Relaxed structures: TiTaAl6

One point defect at a time was put into TiTaAl6: Ti vacancy; Al-on-Ta antisite. The perfect cell has 32 atoms. Its lattice was held, and the atoms relaxed.

A neutral Ti vacancy in TiTaAl6 (P4/mmm), 32-atom cell, relaxed in PBE (Quantum ESPRESSO):
{"group": "I4/mmm", "cell": {"a": 7.688, "c": 17.233}, "sites": [["Al", "4d", 0, 0.5, 0.25], ["Al", "4e", 0, 0, 0.2531], ["Al", "8h", 0.2391, 0.2391, 0.5], ["Al", "16n", 0, 0.2478, 0.1236], ["Al", "16n", 0, 0.2555, 0.3746], ["Ta", "8f", 0.25, 0.25, 0.25], ["Ti", "2a", 0, 0, 0], ["Ti", "4c", 0, 0.5, 0]]}

A neutral Al-on-Ta antisite in TiTaAl6 (P4/mmm), 32-atom cell, relaxed in PBE (Quantum ESPRESSO):
{"group": "I4/mmm", "cell": {"a": 7.688, "c": 17.233}, "sites": [["Al", "2a", 0, 0, 0], ["Al", "4d", 0, 0.5, 0.25], ["Al", "4e", 0, 0, 0.2468], ["Al", "8h", 0.2496, 0.2496, 0.5], ["Al", "16n", 0, 0.2476, 0.3743], ["Al", "16n", 0, 0.2562, 0.1264], ["Ta", "2b", 0, 0, 0.5], ["Ta", "4c", 0, 0.5, 0], ["Ti", "8f", 0.25, 0.25, 0.25]]}
